Relaxed structures from a DFT study of interstitial Ru in ZnO (P63mc)

They can include metastable forms and reference structures, such as a clean host or a free molecule. Learned potentials proposed many of the starting structures, and made any amorphous part.

A periodic cell (O70RuZn70, charge +4, atomic moments summing to 1.9 μB), relaxed in r2SCAN:
141
Lattice="9.7064 5.604 -5.2116 3.2355 11.208 5.2116 11.3242 -2.802 5.2116" pbc="T T T"
Ru 9.81 5.637 -4.407
O 8.207 4.758 -3.369
O 11.114 4.814 -3.268
O 9.709 7.273 -3.225
Zn 6.412 3.72 -2.613
Zn 9.627 3.598 -2.459
Zn 7.969 6.598 -2.453
Zn 11.45 6.694 -2.372
O 6.478 3.746 -0.674
O 12.905 3.812 -0.708
O 9.747 9.288 -0.709
O 16.205 3.748 -0.622
O 9.686 3.767 -0.573
O 8.095 6.526 -0.553
O 14.574 6.56 -0.598
O 12.965 9.339 -0.601
O 16.155 9.326 -0.584
O 11.337 12.157 -0.619
O 19.616 3.608 -0.45
O 11.345 6.563 -0.49
O 12.936 15.107 -0.509
O 1.522 0.883 -0.447
Zn 12.919 1.949 -0.071
Zn 8.142 10.222 -0.072
Zn 6.433 1.878 -0.002
Zn 9.624 1.878 0.002
Zn 4.842 4.646 0.002
Zn 14.55 4.693 -0.012
Zn 17.804 4.666 0.043
Zn 6.43 7.405 0.007
Zn 11.336 10.253 -0.015
Zn 12.942 13.073 0.034
Zn 3.242 1.887 0.057
Zn 8.049 4.667 0.074
Zn 11.318 4.673 0.076
Zn 9.693 7.491 0.084
Zn 13.001 7.505 0.11
Zn 16.19 7.471 0.066
Zn 14.562 10.277 0.067
O 13.012 1.936 1.905
O 16.2 1.887 1.942
O 8.181 10.312 1.905
O 9.731 13.106 1.944
O 4.807 -0.895 1.964
O 3.255 1.884 2.006
O 6.457 1.876 1.965
O 9.63 1.911 1.962
O 1.623 4.622 1.971
O 4.857 4.658 1.966
O 8.052 4.652 2.015
O 11.307 4.658 2.024
O 14.558 4.706 1.96
O 17.773 4.666 1.995
O 6.462 7.394 1.967
O 19.417 7.4 1.977
O 9.687 7.471 2.033
O 11.352 10.26 1.96
O 17.757 10.265 2.038
O 12.92 13.066 1.991
O 16.099 13.139 1.968
O 12.949 7.482 2.072
O 16.179 7.485 2.056
O 14.566 10.276 2.057
Zn 11.333 1.201 2.446
Zn 6.701 9.226 2.436
Zn 21.041 6.483 2.528
Zn 17.733 12.165 2.545
Zn 16.147 14.989 2.54
Zn 8.053 0.963 2.641
Zn 14.573 0.962 2.592
Zn 16.129 3.743 2.601
Zn 3.264 3.762 2.646
Zn 12.963 3.786 2.625
Zn 4.852 6.498 2.639
Zn 8.091 6.496 2.648
Zn 11.316 6.535 2.637
Zn 17.785 6.536 2.639
Zn 9.757 9.341 2.625
Zn 19.393 9.296 2.551
Zn 11.295 12.098 2.599
Zn 14.546 12.14 2.636
Zn 8.114 12.151 2.589
Zn 4.879 0.954 2.651
Zn 6.449 3.723 2.658
Zn 9.668 3.765 2.653
Zn 14.563 6.539 2.669
Zn 16.164 9.337 2.712
Zn 12.942 9.35 2.674
Zn 11.378 -0.689 4.343
Zn 5.075 10.206 4.301
O 11.333 1.153 4.465
O 6.651 9.251 4.462
O 19.38 9.274 4.529
O 20.793 12.01 4.486
O 17.717 12.162 4.524
O 8.1 0.898 4.613
O 14.54 0.903 4.56
O 16.15 3.702 4.57
O 9.668 3.753 4.62
O 12.957 3.764 4.588
O 8.076 6.512 4.616
O 11.307 6.535 4.621
O 17.802 6.488 4.633
O 4.827 6.55 4.612
O 9.731 9.357 4.591
O 11.276 12.144 4.57
O 8.038 12.157 4.558
O 14.515 12.182 4.63
O 14.56 6.532 4.676
O 12.935 9.35 4.682
O 16.148 9.331 4.774
Zn 22.327 12.84 5.033
Zn 17.852 10.317 5.117
Zn 9.675 1.902 5.224
Zn 12.991 1.922 5.221
Zn 14.569 4.642 5.247
Zn 11.313 4.651 5.189
Zn 6.47 7.437 5.211
Zn 16.202 7.408 5.215
Zn 9.678 7.485 5.181
Zn 12.908 7.454 5.218
Zn 20.979 10.155 5.192
Zn 8.143 10.304 5.209
Zn 14.513 10.337 5.219
Zn 19.287 13.098 5.19
Zn 8.05 4.662 5.263
Zn 11.303 10.303 5.253
O 17.857 10.318 7.135
O 11.314 4.61 7.168
O 14.55 4.642 7.24
O 9.635 7.512 7.163
O 11.306 10.287 7.25
O 12.876 7.439 7.26
O 16.207 7.435 7.37
Zn 16.237 9.38 7.358
O 14.541 10.33 7.392
Zn 11.177 6.47 7.704
Zn 14.478 6.485 7.73
Zn 12.87 9.299 7.722
Zn 12.912 3.69 7.828
Zn 9.655 9.355 7.824

A periodic cell (O70RuZn70, atomic moments summing to 2 μB), relaxed in r2SCAN:
141
Lattice="9.7064 5.604 -5.2116 3.2355 11.208 5.2116 11.3242 -2.802 5.2116" pbc="T T T"
O 7.913 4.571 -3.277
Ru 10.306 5.962 -3.324
Zn 6.334 3.657 -2.599
Zn 9.513 3.61 -2.543
Zn 7.872 6.434 -2.536
Zn 12 6.957 -2.068
O 1.695 0.982 -0.791
O 9.733 9.308 -0.65
O 6.459 3.73 -0.629
O 9.689 3.718 -0.591
O 16.159 3.739 -0.633
O 12.929 3.773 -0.65
O 8.058 6.531 -0.585
O 14.606 6.561 -0.611
O 12.984 9.364 -0.611
O 11.321 12.123 -0.632
O 11.494 6.637 -0.257
Zn 9.706 1.844 0.009
Zn 6.475 1.866 0
Zn 12.953 1.896 -0.028
Zn 17.802 4.639 0.004
Zn 4.854 4.677 -0.001
Zn 8.071 4.659 0.023
Zn 11.301 4.68 -0.007
Zn 14.553 4.684 -0.001
Zn 9.7 7.441 -0.008
Zn 6.445 7.487 0.009
Zn 16.246 7.488 0.014
Zn 8.12 10.267 -0.028
Zn 11.333 10.259 -0.001
Zn 14.606 10.326 0.014
Zn 12.919 13.1 0.002
Zn 3.224 1.865 0.058
Zn 13.169 7.599 0.239
O 20.639 4.833 1.825
O 14.512 15.485 1.827
O 12.952 1.884 1.946
O 8.107 10.277 1.946
O 4.857 -0.923 1.982
O 6.598 1.892 1.971
O 9.736 1.871 1.974
O 16.111 1.864 1.964
O 3.606 2.086 1.985
O 1.628 4.67 1.984
O 8.101 4.678 1.989
O 11.313 4.661 1.978
O 14.518 4.688 1.97
O 17.696 4.66 1.976
O 4.937 4.774 1.97
O 6.487 7.502 1.975
O 9.691 7.47 1.978
O 16.196 7.479 1.986
O 19.404 7.506 1.966
O 11.319 10.232 1.97
O 14.573 10.29 1.986
O 17.793 10.275 1.955
O 9.671 13.022 1.964
O 12.884 13.004 1.975
O 16.199 13.057 1.966
O 13.008 7.512 2.152
Zn 11.328 6.543 2.549
Zn 5.053 0.917 2.62
Zn 8.164 0.913 2.622
Zn 11.352 0.95 2.572
Zn 14.52 0.913 2.621
Zn 6.486 3.747 2.602
Zn 9.704 3.733 2.606
Zn 12.917 3.737 2.606
Zn 16.099 3.717 2.604
Zn 3.323 3.925 2.621
Zn 8.083 6.541 2.606
Zn 17.823 6.525 2.584
Zn 4.871 6.62 2.622
Zn 21.018 6.581 2.598
Zn 9.696 9.321 2.606
Zn 16.188 9.347 2.604
Zn 6.497 9.363 2.572
Zn 19.413 9.363 2.579
Zn 8.052 12.121 2.622
Zn 11.27 12.087 2.605
Zn 17.811 12.134 2.58
Zn 14.562 12.175 2.586
Zn 16.209 14.915 2.599
Zn 14.622 6.516 2.663
Zn 12.954 9.406 2.662
O 9.673 -1.888 4.5
O 11.342 0.952 4.544
O 11.314 6.534 4.546
O 3.201 9.325 4.502
O 6.492 9.35 4.544
O 19.428 9.326 4.55
O 8.117 0.912 4.595
O 14.565 0.935 4.593
O 6.475 3.74 4.582
O 9.705 3.726 4.582
O 12.939 3.73 4.582
O 16.17 3.74 4.575
O 8.078 6.545 4.581
O 14.585 6.529 4.624
O 17.82 6.538 4.562
O 4.848 6.574 4.595
O 9.698 9.344 4.582
O 16.189 9.347 4.58
O 12.947 9.37 4.624
O 8.089 12.15 4.594
O 11.324 12.138 4.576
O 21.008 12.127 4.552
O 14.57 12.165 4.564
O 17.791 12.156 4.551
Zn 11.33 -0.945 5.011
Zn 4.845 10.291 5.015
Zn 12.933 7.47 5.144
Zn 9.73 1.858 5.208
Zn 12.948 1.865 5.209
Zn 8.099 4.678 5.19
Zn 11.321 4.677 5.187
Zn 14.552 4.657 5.217
Zn 6.474 7.5 5.208
Zn 9.709 7.469 5.187
Zn 16.211 7.476 5.189
Zn 8.087 10.284 5.208
Zn 11.308 10.277 5.215
Zn 14.582 10.302 5.19
Zn 17.828 10.288 5.161
Zn 21.03 10.269 5.202
Zn 19.41 13.073 5.201
Zn 22.636 13.071 5.175
O 12.919 7.463 7.126
O 17.824 10.291 7.127
O 11.326 4.674 7.162
O 14.549 4.659 7.184
O 9.708 7.474 7.162
O 16.182 7.46 7.164
O 11.306 10.275 7.182
O 14.55 10.288 7.165
Zn 14.533 6.546 7.742
Zn 12.932 9.321 7.74
Zn 16.2 9.355 7.682
Zn 12.926 3.753 7.817
Zn 11.319 6.537 7.794
Zn 9.711 9.321 7.816

A periodic cell (O70RuZn70, charge +1, atomic moments summing to 2.9 μB), relaxed in r2SCAN:
141
Lattice="9.7064 5.604 -5.2116 3.2355 11.208 5.2116 11.3242 -2.802 5.2116" pbc="T T T"
Ru 10.18 5.872 -3.433
O 8.11 4.681 -3.215
Zn 6.445 3.721 -2.61
Zn 9.588 3.478 -2.475
Zn 7.81 6.563 -2.478
Zn 11.873 6.84 -2.068
O 1.666 0.961 -0.725
O 12.915 3.77 -0.657
O 9.723 9.299 -0.656
O 6.481 3.741 -0.642
O 9.698 3.714 -0.566
O 16.142 3.747 -0.639
O 8.067 6.54 -0.567
O 14.574 6.56 -0.618
O 12.97 9.341 -0.617
O 11.317 12.104 -0.638
O 11.448 6.608 -0.259
Zn 9.698 1.828 0.039
Zn 3.245 1.872 -0.004
Zn 6.481 1.875 -0.004
Zn 12.95 1.896 -0.018
Zn 4.866 4.674 -0.004
Zn 8.077 4.663 0.037
Zn 14.538 4.688 0
Zn 17.774 4.66 -0.02
Zn 6.434 7.483 0.037
Zn 9.687 7.467 0.05
Zn 16.213 7.478 0.027
Zn 11.329 10.245 0.001
Zn 8.117 10.266 -0.017
Zn 14.585 10.3 0.027
Zn 12.924 13.061 -0.02
Zn 11.31 4.654 0.051
Zn 13.129 7.58 0.237
O 20.643 4.809 1.802
O 14.487 15.461 1.794
O 4.828 -0.92 1.978
O 6.545 1.889 1.968
O 9.718 1.871 1.994
O 12.969 1.883 1.957
O 16.185 1.873 1.969
O 3.438 1.983 1.977
O 1.619 4.641 1.979
O 4.909 4.72 1.969
O 8.089 4.668 1.998
O 11.307 4.659 2.017
O 14.504 4.686 1.971
O 17.663 4.698 1.957
O 6.481 7.478 1.993
O 9.689 7.462 2.017
O 16.171 7.481 1.997
O 19.392 7.5 1.98
O 11.309 10.216 1.972
O 8.116 10.29 1.957
O 14.565 10.262 1.997
O 17.786 10.267 1.988
O 12.899 12.944 1.957
O 16.192 13.041 1.98
O 9.715 13.079 1.968
O 12.988 7.498 2.152
Zn 4.994 0.926 2.614
Zn 8.126 0.924 2.627
Zn 14.568 0.935 2.603
Zn 11.353 0.966 2.567
Zn 6.478 3.739 2.628
Zn 9.693 3.735 2.63
Zn 12.916 3.73 2.632
Zn 16.084 3.728 2.604
Zn 3.3 3.858 2.615
Zn 8.082 6.524 2.63
Zn 11.327 6.539 2.606
Zn 4.865 6.573 2.628
Zn 17.793 6.558 2.61
Zn 21.006 6.578 2.596
Zn 6.513 9.346 2.565
Zn 9.688 9.318 2.632
Zn 16.181 9.341 2.632
Zn 19.408 9.359 2.606
Zn 8.094 12.149 2.603
Zn 11.269 12.063 2.605
Zn 14.575 12.128 2.61
Zn 17.811 12.126 2.606
Zn 16.201 14.899 2.595
Zn 14.605 6.515 2.673
Zn 12.945 9.39 2.674
O 9.648 -1.889 4.508
O 11.333 0.976 4.544
O 3.187 9.296 4.505
O 6.512 9.322 4.542
O 8.1 0.93 4.597
O 14.574 0.939 4.582
O 6.47 3.733 4.6
O 9.701 3.734 4.601
O 12.939 3.73 4.601
O 16.175 3.735 4.575
O 4.857 6.547 4.597
O 8.087 6.528 4.601
O 11.322 6.536 4.587
O 14.585 6.527 4.639
O 17.815 6.532 4.586
O 9.699 9.338 4.601
O 16.191 9.347 4.609
O 19.427 9.33 4.578
O 12.946 9.366 4.639
O 8.101 12.149 4.582
O 11.323 12.138 4.576
O 21.022 12.136 4.586
O 14.565 12.16 4.587
O 17.794 12.158 4.579
Zn 11.284 -0.908 4.949
Zn 4.855 10.224 4.946
Zn 9.711 1.872 5.22
Zn 12.955 1.863 5.208
Zn 8.09 4.666 5.225
Zn 11.318 4.673 5.209
Zn 14.555 4.652 5.223
Zn 6.48 7.469 5.22
Zn 9.706 7.463 5.208
Zn 12.942 7.471 5.181
Zn 16.205 7.478 5.216
Zn 8.089 10.286 5.207
Zn 11.306 10.277 5.223
Zn 14.579 10.293 5.216
Zn 17.827 10.291 5.188
Zn 21.042 10.262 5.199
Zn 19.409 13.091 5.2
Zn 22.643 13.071 5.171
O 14.554 4.634 7.19
O 11.324 4.668 7.189
O 9.706 7.47 7.189
O 12.924 7.462 7.158
O 16.186 7.458 7.2
O 11.29 10.285 7.19
O 14.552 10.288 7.2
O 17.825 10.292 7.16
Zn 14.533 6.517 7.739
Zn 12.911 9.327 7.741
Zn 16.202 9.354 7.716
Zn 12.926 3.726 7.809
Zn 11.321 6.535 7.811
Zn 9.69 9.329 7.808

A periodic cell (O70RuZn70, charge +3, atomic moments summing to 1 μB), relaxed in r2SCAN:
141
Lattice="9.7064 5.604 -5.2116 3.2355 11.208 5.2116 11.3242 -2.802 5.2116" pbc="T T T"
Ru 9.804 5.549 -4.477
O 9.72 7.33 -3.389
O 8.192 4.695 -3.327
O 11.154 4.748 -3.218
Zn 6.453 3.72 -2.623
Zn 8.009 6.566 -2.531
Zn 11.435 6.619 -2.461
Zn 9.683 3.592 -2.448
O 6.479 3.744 -0.676
O 12.91 3.794 -0.699
O 9.731 9.297 -0.701
O 1.544 0.94 -0.592
O 16.187 3.744 -0.624
O 8.104 6.525 -0.617
O 11.333 6.563 -0.558
O 14.557 6.56 -0.614
O 12.952 9.345 -0.621
O 11.325 12.152 -0.643
O 9.692 3.738 -0.544
O 19.555 3.651 -0.511
O 12.908 15.071 -0.536
Zn 12.89 1.932 -0.056
Zn 8.127 10.24 -0.056
Zn 3.247 1.887 0.013
Zn 6.455 1.88 -0.003
Zn 9.655 1.85 0.035
Zn 4.855 4.657 -0.012
Zn 8.06 4.663 0.045
Zn 11.318 4.682 0.046
Zn 14.539 4.694 -0.014
Zn 17.782 4.672 0.029
Zn 6.448 7.415 -0.016
Zn 16.175 7.476 0.043
Zn 11.33 10.261 -0.019
Zn 14.556 10.287 0.035
Zn 12.921 13.072 0.032
Zn 9.698 7.476 0.052
Zn 12.97 7.505 0.077
O 12.977 1.915 1.926
O 16.212 1.881 1.941
O 6.467 7.401 1.947
O 8.173 10.308 1.917
O 9.727 13.092 1.946
O 4.812 -0.903 1.968
O 3.244 1.884 1.971
O 6.458 1.878 1.966
O 9.652 1.895 1.991
O 1.625 4.638 1.954
O 4.852 4.666 1.957
O 8.058 4.66 1.995
O 11.31 4.679 2.008
O 14.553 4.702 1.964
O 17.787 4.669 1.987
O 19.403 7.415 1.971
O 9.69 7.474 2.01
O 12.941 7.475 2.041
O 16.17 7.468 2.022
O 11.338 10.263 1.952
O 14.552 10.266 2.011
O 17.752 10.266 2.01
O 12.917 13.049 1.987
O 16.108 13.117 1.972
Zn 6.672 9.238 2.44
Zn 11.325 1.064 2.495
Zn 16.129 14.986 2.534
Zn 4.868 0.954 2.631
Zn 8.057 0.951 2.629
Zn 14.573 0.967 2.574
Zn 6.451 3.731 2.635
Zn 16.139 3.743 2.585
Zn 3.259 3.753 2.627
Zn 9.682 3.759 2.619
Zn 12.945 3.768 2.605
Zn 4.848 6.512 2.621
Zn 8.093 6.505 2.629
Zn 11.315 6.543 2.641
Zn 17.769 6.537 2.645
Zn 21.04 6.548 2.557
Zn 9.749 9.339 2.625
Zn 12.932 9.345 2.649
Zn 19.375 9.314 2.574
Zn 11.298 12.099 2.616
Zn 14.542 12.12 2.63
Zn 17.731 12.15 2.58
Zn 8.106 12.155 2.588
Zn 14.555 6.545 2.667
Zn 16.148 9.325 2.668
Zn 5.081 10.188 4.373
O 11.323 1.208 4.49
O 6.665 9.246 4.467
O 19.362 9.292 4.548
O 20.793 12.012 4.485
O 8.091 0.911 4.608
O 14.548 0.924 4.551
O 6.447 3.729 4.606
O 16.158 3.715 4.558
O 9.665 3.791 4.591
O 12.959 3.798 4.575
O 8.079 6.527 4.594
O 17.79 6.507 4.637
O 4.822 6.567 4.594
O 11.317 6.552 4.621
O 12.934 9.35 4.635
O 9.743 9.354 4.591
O 11.292 12.137 4.585
O 17.704 12.145 4.554
O 8.062 12.155 4.559
O 14.516 12.152 4.608
O 14.574 6.564 4.671
O 16.154 9.32 4.672
Zn 11.332 -0.565 4.949
Zn 22.275 12.911 5.081
Zn 9.633 1.958 5.214
Zn 13.016 1.961 5.2
Zn 8.044 4.68 5.244
Zn 11.309 4.67 5.189
Zn 14.58 4.678 5.216
Zn 6.472 7.433 5.22
Zn 9.68 7.484 5.191
Zn 12.922 7.482 5.232
Zn 20.978 10.162 5.193
Zn 8.159 10.304 5.215
Zn 14.539 10.291 5.232
Zn 17.795 10.292 5.173
Zn 19.276 13.091 5.188
Zn 16.205 7.46 5.278
Zn 11.328 10.291 5.265
O 11.301 4.617 7.167
O 14.554 4.663 7.215
O 9.629 7.5 7.17
O 17.817 10.298 7.174
O 12.879 7.471 7.26
O 11.317 10.274 7.254
O 14.525 10.33 7.26
O 16.21 7.461 7.391
Zn 11.202 6.49 7.704
Zn 14.481 6.511 7.732
Zn 16.182 9.441 7.692
Zn 12.923 3.715 7.801
Zn 12.924 9.343 7.827
Zn 9.664 9.353 7.817

A periodic cell (O70RuZn70, charge +4, atomic moments summing to 1.9 μB), relaxed in r2SCAN:
141
Lattice="9.7064 5.604 -5.2116 3.2355 11.208 5.2116 11.3242 -2.802 5.2116" pbc="T T T"
O 9.732 7.442 -3.253
O 8.115 4.642 -3.212
O 11.318 4.633 -3.22
Zn 6.488 3.709 -2.622
Zn 8.103 6.517 -2.623
Zn 11.335 6.511 -2.603
Zn 9.701 3.801 -2.451
Zn 12.812 11.641 -1.176
O 10.964 11.933 -1.054
O 1.637 0.991 -0.651
O 9.586 9.257 -0.674
O 12.929 9.58 -0.663
O 6.503 3.702 -0.644
O 16.174 3.748 -0.598
O 8.085 6.501 -0.649
O 11.36 6.594 -0.625
O 14.553 6.594 -0.622
O 9.746 3.762 -0.514
O 12.96 3.765 -0.536
Zn 6.526 7.509 -0.061
Zn 6.498 1.844 0
Zn 3.28 1.859 -0.03
Zn 9.705 1.865 0.027
Zn 12.967 1.874 0.044
Zn 4.914 4.633 -0.03
Zn 8.075 4.66 0.02
Zn 11.345 4.739 0.042
Zn 14.603 4.729 0.026
Zn 17.812 4.652 0.016
Zn 9.68 7.411 0.002
Zn 16.212 7.448 0.01
Zn 12.959 7.543 -0.014
Zn 8.033 10.29 -0.005
Zn 11.091 10.128 0.071
Zn 14.704 10.202 0.146
Zn 13.521 13.525 0.398
O 6.56 7.54 1.94
O 12.985 7.536 1.948
O 9.74 13.063 1.904
O 4.831 -0.947 1.994
O 3.256 1.809 1.959
O 6.493 1.842 1.975
O 9.706 1.861 2
O 16.197 1.872 2.004
O 1.722 4.573 1.963
O 4.898 4.647 1.979
O 8.091 4.698 1.992
O 17.82 4.675 1.995
O 9.736 7.521 1.964
O 16.2 7.484 1.982
O 19.471 7.514 1.959
O 8.096 10.295 1.959
O 11.318 10.301 1.956
O 14.566 10.291 2.049
O 17.748 10.309 1.966
O 16.147 13.095 1.988
O 12.952 1.87 2.068
O 11.335 4.723 2.064
O 14.591 4.695 2.051
O 12.998 13.091 2.128
Zn 12.956 3.755 2.336
Zn 5.1 6.493 2.439
Zn 4.894 0.905 2.611
Zn 8.106 0.901 2.623
Zn 11.301 0.897 2.592
Zn 14.601 0.9 2.589
Zn 3.364 3.606 2.565
Zn 6.533 3.686 2.6
Zn 9.694 3.725 2.567
Zn 16.225 3.73 2.631
Zn 17.822 6.546 2.582
Zn 20.996 6.465 2.59
Zn 8.163 6.556 2.601
Zn 11.361 6.64 2.583
Zn 14.579 6.59 2.63
Zn 19.272 9.332 2.644
Zn 6.492 9.393 2.619
Zn 9.686 9.373 2.639
Zn 12.925 9.377 2.646
Zn 8.114 12.159 2.584
Zn 11.32 12.156 2.611
Zn 17.782 12.163 2.63
Zn 16.184 9.325 2.656
Zn 16.179 14.953 2.683
Zn 14.619 12.116 2.751
O 9.706 -1.898 4.594
O 8.101 0.912 4.597
O 11.307 0.917 4.581
O 14.614 0.932 4.577
O 6.492 3.715 4.572
O 9.675 3.725 4.558
O 16.193 3.727 4.642
O 4.873 6.544 4.579
O 8.122 6.539 4.574
O 14.534 6.508 4.622
O 11.332 6.627 4.561
O 17.765 6.554 4.553
O 16.154 9.326 4.615
O 3.288 9.394 4.59
O 6.464 9.352 4.595
O 9.698 9.373 4.593
O 12.93 9.351 4.602
O 19.356 9.35 4.578
O 8.116 12.145 4.558
O 11.35 12.14 4.569
O 17.797 12.157 4.602
O 21.04 12.153 4.611
O 14.587 12.147 4.688
Zn 11.182 4.792 5.013
Zn 12.959 1.736 5.062
Zn 11.309 -0.956 5.195
Zn 9.703 1.866 5.186
O 12.857 3.733 5.212
Zn 8.085 4.675 5.204
Zn 14.599 4.662 5.154
Zn 9.713 7.528 5.229
Zn 12.953 7.508 5.244
Zn 16.165 7.463 5.225
Zn 8.094 10.307 5.234
Zn 11.318 10.288 5.236
Zn 14.545 10.262 5.245
Zn 17.751 10.291 5.224
Zn 20.974 10.284 5.164
Zn 4.926 10.402 5.233
Zn 19.409 13.092 5.242
Zn 6.625 7.531 5.256
Zn 22.658 13.072 5.253
O 11.166 4.842 7.159
O 12.957 7.422 7.215
O 16.142 7.403 7.202
O 9.666 7.51 7.195
O 11.33 10.245 7.206
O 14.557 10.242 7.214
O 17.792 10.254 7.193
Ru 12.617 3.65 7.284
O 14.462 4.427 7.384
Zn 14.544 6.499 7.846
Zn 12.945 9.321 7.836
Zn 16.177 9.306 7.796
Zn 9.692 9.374 7.85
Zn 11.281 6.71 7.888

A periodic cell (O70RuZn70, atomic moments summing to 2 μB), relaxed in r2SCAN:
141
Lattice="9.7064 5.604 -5.2116 3.2355 11.208 5.2116 11.3242 -2.802 5.2116" pbc="T T T"
O 8.092 4.576 -3.323
O 11.304 4.681 -3.261
O 9.618 7.538 -3.133
Zn 11.311 6.557 -2.716
Zn 6.476 3.71 -2.585
Zn 9.716 3.734 -2.597
O 7.729 6.482 -0.925
Zn 9.066 7.857 -0.942
O 9.596 9.696 -0.922
O 11.525 6.423 -0.78
O 16.13 3.725 -0.664
O 1.589 0.957 -0.592
O 9.691 3.725 -0.63
O 12.928 3.725 -0.595
O 19.394 3.745 -0.57
O 6.505 3.75 -0.621
O 14.571 6.559 -0.601
O 12.953 9.35 -0.623
O 11.337 12.107 -0.583
Zn 17.719 4.698 -0.091
Zn 3.247 1.875 -0.021
Zn 6.474 1.888 -0.008
Zn 9.688 1.867 0.01
Zn 12.94 1.866 0.014
Zn 4.88 4.666 -0.005
Zn 14.54 4.688 0
Zn 8.135 4.782 -0.021
Zn 6.328 7.472 0.019
Zn 16.178 7.501 0.015
Zn 11.27 10.176 0
Zn 14.555 10.295 0.022
Zn 8.024 10.389 0.018
Zn 12.94 13.056 0.025
Zn 11.305 4.587 0.085
Zn 13.009 7.519 0.102
Ru 10.475 7.019 0.748
O 3.225 1.894 1.948
O 1.72 4.719 1.897
O 17.701 4.728 1.877
O 19.335 7.55 1.88
O 4.816 -0.909 2.009
O 12.964 1.813 1.993
O 6.433 1.87 1.968
O 9.699 1.872 1.993
O 16.21 1.867 1.959
O 4.866 4.677 1.971
O 8.072 4.666 1.959
O 14.574 4.664 1.977
O 6.462 7.468 1.972
O 16.206 7.501 1.987
O 8.098 10.27 1.971
O 11.334 10.279 1.982
O 14.546 10.287 1.998
O 17.763 10.303 2.003
O 9.705 13.062 1.973
O 12.95 13.075 1.997
O 16.154 13.11 2.008
O 11.394 4.571 2.086
O 13.074 7.457 2.108
Zn 19.235 3.63 2.308
Zn 21.045 6.767 2.311
O 9.743 7.448 2.5
Zn 8.055 0.949 2.562
Zn 11.315 0.943 2.617
Zn 14.61 0.912 2.575
Zn 4.819 0.956 2.637
Zn 3.263 3.739 2.621
Zn 6.468 3.729 2.604
Zn 13.026 3.661 2.629
Zn 16.174 3.723 2.611
Zn 9.689 3.753 2.605
Zn 4.85 6.523 2.633
Zn 8.034 6.499 2.647
Zn 17.81 6.552 2.592
Zn 6.492 9.331 2.62
Zn 12.935 9.342 2.638
Zn 16.157 9.357 2.626
Zn 19.373 9.375 2.63
Zn 8.095 12.142 2.608
Zn 11.331 12.146 2.604
Zn 14.56 12.147 2.636
Zn 17.783 12.177 2.599
Zn 16.143 14.972 2.642
Zn 14.677 6.498 2.67
Zn 9.721 9.402 2.651
Zn 11.612 6.372 2.884
O 14.6 0.922 4.545
O 8.056 0.957 4.533
O 21.016 12.127 4.545
O 11.319 0.957 4.619
O 12.926 3.739 4.595
O 16.075 3.722 4.575
O 6.458 3.752 4.584
O 9.676 3.781 4.579
O 4.859 6.549 4.599
O 8.042 6.543 4.628
O 14.585 6.533 4.645
O 17.801 6.536 4.574
O 3.258 9.315 4.575
O 12.935 9.348 4.62
O 16.155 9.348 4.605
O 6.478 9.357 4.587
O 9.694 9.385 4.638
O 19.365 9.428 4.595
O 8.091 12.149 4.579
O 11.317 12.139 4.589
O 14.551 12.144 4.614
O 17.785 12.169 4.58
O 11.385 6.51 4.781
Zn 9.651 1.905 5.126
Zn 13.005 1.867 5.137
Zn 9.695 7.481 5.144
Zn 22.649 13.024 5.125
Zn 11.301 -0.909 5.229
Zn 8.058 4.688 5.246
Zn 6.452 7.5 5.246
Zn 16.196 7.49 5.232
Zn 4.85 10.271 5.191
Zn 8.075 10.301 5.25
Zn 11.32 10.283 5.24
Zn 14.546 10.285 5.242
Zn 17.751 10.322 5.219
Zn 21.043 10.265 5.202
Zn 19.422 13.074 5.19
Zn 11.306 4.604 5.285
Zn 14.508 4.67 5.262
Zn 13.001 7.509 5.293
O 11.33 4.633 7.248
O 14.568 4.671 7.224
O 9.694 7.474 7.156
O 16.206 7.483 7.207
O 11.318 10.272 7.22
O 14.55 10.277 7.227
O 17.79 10.252 7.196
O 12.964 7.484 7.263
Zn 11.306 6.536 7.772
Zn 14.594 6.533 7.819
Zn 9.674 9.332 7.781
Zn 16.17 9.347 7.84
Zn 12.964 3.737 7.878
Zn 12.932 9.355 7.859

A periodic cell (O36RuZn36, charge +1, atomic moments summing to 2.9 μB), relaxed in r2SCAN:
73
Lattice="9.7064 0 0 4.8532 8.406 0 0 0 10.4233" pbc="T T T"
Zn 6.396 1.829 0.046
Zn 6.404 7.438 0.037
Zn 11.339 4.667 0.089
Zn 12.909 7.366 0.052
Zn 7.928 4.72 0.187
Zn 9.608 1.611 0.354
O 4.84 4.682 1.948
O 3.194 1.824 1.95
O 6.416 1.838 2.011
O 6.409 7.475 2.003
O 9.654 7.475 1.951
O 12.945 7.46 2.01
O 11.337 4.681 2.089
O 9.664 1.852 2.25
O 8.019 4.684 2.156
Zn 3.275 3.679 2.535
Zn 4.798 0.914 2.633
Zn 6.38 3.689 2.626
Zn 9.684 3.779 2.633
Zn 8.043 6.593 2.617
Zn 11.281 6.599 2.553
Zn 1.635 0.9 2.685
Zn 7.981 0.885 2.688
Zn 4.823 6.508 2.671
O 3.353 3.655 4.501
O 11.326 6.679 4.517
O 1.613 0.942 4.639
O 4.825 0.919 4.6
O 8.053 0.957 4.635
O 6.414 3.679 4.588
O 4.836 6.513 4.642
O 8.059 6.612 4.586
O 9.751 3.864 4.728
Zn 11.603 4.813 4.851
Zn 7.922 4.745 5.032
Zn 9.685 1.895 5.085
Zn 9.694 7.481 5.246
Zn 6.426 1.84 5.268
Zn 3.233 1.855 5.256
Zn 4.858 4.651 5.299
Zn 6.433 7.49 5.263
Zn 12.958 7.51 5.27
Zn 9.906 4.467 6.744
O 11.711 4.949 6.869
O 9.678 1.737 7.065
O 8.022 4.73 7.072
O 6.421 1.824 7.233
O 3.207 1.859 7.222
O 9.695 7.405 7.223
O 6.453 7.462 7.228
O 12.991 7.518 7.232
O 4.907 4.615 7.254
Zn 1.63 0.893 7.846
Zn 4.803 0.895 7.827
Zn 3.208 3.733 7.821
Zn 4.845 6.485 7.827
Zn 7.99 0.893 7.941
Zn 6.526 3.68 7.87
Zn 8.038 6.537 7.877
Zn 11.388 6.613 7.866
Ru 9.545 2.97 8.577
O 1.508 0.919 9.842
O 4.788 0.909 9.792
O 3.178 3.714 9.799
O 6.446 3.698 9.845
O 4.816 6.499 9.8
O 8.025 6.511 9.839
O 11.272 6.488 9.815
O 8.003 0.831 9.935
Zn 3.171 1.836 10.406
O 9.618 3.736 10.372
Zn 4.813 4.637 10.4
Zn 9.659 7.457 10.411
